Relaxed structures: ZrNb3C4

In ZrNb3C4, one C atom in 16 (next to 6 Nb) was replaced by N, O or P. All runs used one cell of 32 atoms, in which the atoms and the lattice relaxed.

ZrNb3C4 (R-3m), relaxed in PBEsol (VASP):
{"group": "R-3m", "cell": {"a": 3.181, "c": 31.195}, "sites": [["C", "6c", 0, 0, 0.1259], ["C", "6c", 0, 0, 0.3779], ["Nb", "3b", 0, 0, 0.5], ["Nb", "6c", 0, 0, 0.2482], ["Zr", "3a", 0, 0, 0]]}

N substituting for C (next to 6 Nb) in ZrNb3C4 (R-3m), 1 in 16, relaxed in PBEsol (VASP):
{"group": "R3m", "cell": {"a": 6.361, "c": 31.146}, "sites": [["C", "3a", 0, 0, 0.1256], ["C", "3a", 0, 0, 0.3782], ["C", "3a", 0, 0, 0.6222], ["C", "9b", 0.0001, 0.5, 0.3778], ["C", "9b", 0.0007, 0.5003, 0.6219], ["C", "9b", 0.1671, 0.3342, 0.2076], ["C", "9b", 0.1673, 0.3345, 0.4595], ["N", "3a", 0, 0, 0.8737], ["Nb", "3a", 0, 0, 0.2483], ["Nb", "3a", 0, 0, 0.4998], ["Nb", "3a", 0, 0, 0.7524], ["Nb", "9b", 0.0031, 0.5016, 0.7519], ["Nb", "9b", 0.0062, 0.5031, 0.2481], ["Nb", "9b", 0.172, 0.3439, 0.8333], ["Zr", "3a", 0, 0, 0.9995], ["Zr", "9b", 0.1669, 0.3338, 0.3334]]}

O substituting for C (next to 6 Nb) in ZrNb3C4 (R-3m), 1 in 16, relaxed in PBEsol (VASP):
{"group": "R3m", "cell": {"a": 6.369, "c": 31.159}, "sites": [["C", "3a", 0, 0, 0.1249], ["C", "3a", 0, 0, 0.3783], ["C", "3a", 0, 0, 0.6228], ["C", "9b", 0.0001, 0.5, 0.3778], ["C", "9b", 0.0015, 0.5008, 0.6217], ["C", "9b", 0.1673, 0.3346, 0.2077], ["C", "9b", 0.1678, 0.3356, 0.4598], ["Nb", "3a", 0, 0, 0.2482], ["Nb", "3a", 0, 0, 0.4999], ["Nb", "3a", 0, 0, 0.7528], ["Nb", "9b", 0.0028, 0.5014, 0.7518], ["Nb", "9b", 0.0155, 0.5078, 0.2489], ["Nb", "9b", 0.177, 0.354, 0.8324], ["O", "3a", 0, 0, 0.873], ["Zr", "3a", 0, 0, 0.999], ["Zr", "9b", 0.1668, 0.3337, 0.3335]]}

P substituting for C (next to 6 Nb) in ZrNb3C4 (R-3m), 1 in 16, relaxed in PBEsol (VASP):
{"group": "R3m", "cell": {"a": 6.423, "c": 31.452}, "sites": [["C", "3a", 0, 0, 0.1214], ["C", "3a", 0, 0, 0.3782], ["C", "3a", 0, 0, 0.625], ["C", "9b", 0.0005, 0.5003, 0.1258], ["C", "9b", 0.0007, 0.5004, 0.3778], ["C", "9b", 0.167, 0.334, 0.2078], ["C", "9b", 0.1672, 0.3343, 0.9561], ["Nb", "3a", 0, 0, 0.2486], ["Nb", "3a", 0, 0, 0.4993], ["Nb", "3a", 0, 0, 0.7523], ["Nb", "9b", 0.0036, 0.5018, 0.7513], ["Nb", "9b", 0.0186, 0.5093, 0.2508], ["Nb", "9b", 0.182, 0.364, 0.8307], ["P", "3a", 0, 0, 0.8725], ["Zr", "3a", 0, 0, 0.9997], ["Zr", "9b", 0.0008, 0.5004, 0.0008]]}
